Crystal record: Ti4RuCo4Ni (P4/mmm)

The starting structure is that of Ti4Co5Ni (P4/mmm), with 1/5 of the Co replaced by Ru in one ordered arrangement.

How was it computed?
Structure relaxed by r2SCAN in the program VASP. Relaxed separately: PBEsol (VASP) and the machine-learned potential PET-OMat-S.

Computing times, on virtual CPUs of a shared Intel Xeon server
Method | k-points | One run
r2SCAN (VASP) | 11×11×3 | not given
r2SCAN (GPAW) | 11×11×3 | 3.9 min on 8 CPUs
PBEsol (VASP) | 11×11×3 | not given
rSCAN (VASP) | 11×11×3 | not given
PET-OMat-S | n/a | under 1 s on 1 CPU
One run is the wall time to compute the 10-atom cell from scratch, at fixed geometry with those k-points, plus any analysis of its bands, orbitals and charges, which differs between methods.

A machine-learned potential finds that this structure, once disturbed, distorts and gains at least 17 meV per atom. The properties listed below are for a state with no moment on Co or Ni. The density of states is a broadened average over interpolated bands, and can be 20% or more from the value at the Fermi level itself. The k-mesh alone can make changes of about 3% in the density of states, so its trend here is hardly resolved.

Where are the atoms?
data_Ti4RuCo4Ni
_symmetry_space_group_name_H-M 'P4/mmm'
_symmetry_Int_Tables_number 123
_cell_length_a 3.015
_cell_length_b 3.015
_cell_length_c 13.908
_cell_angle_alpha 90
_cell_angle_beta 90
_cell_angle_gamma 90
loop_
_atom_site_label
_atom_site_fract_x
_atom_site_fract_y
_atom_site_fract_z
Ti1 0.5 0.5 0.1786
Ti2 0.5 0.5 0.3886
Co1 0 0 0.0883
Co2 0 0 0.288
Ni1 0.5 0.5 0
Ru1 0 0 0.5

What is known of its stability?
At 0 K, PET-OMat-S finds it unstable, with imaginary vibration in a supercell of 40 atoms (down to 108i cm⁻¹).

What does the calculation predict?
Property | r2SCAN | PBEsol | PET-OMat-S
Formation energy (eV/atom) | −0.302 | −0.391 | −0.382
Volume per atom (Å³) | 12.65 | 12.38 | 12.97
Bulk modulus (GPa) | n/a | n/a | 170
Density of states at E_F (states/eV per atom) | 0.89 | 0.97 | n/a

It has no band gap in r2SCAN, and the states at the Fermi level are mainly Co d and Ni d.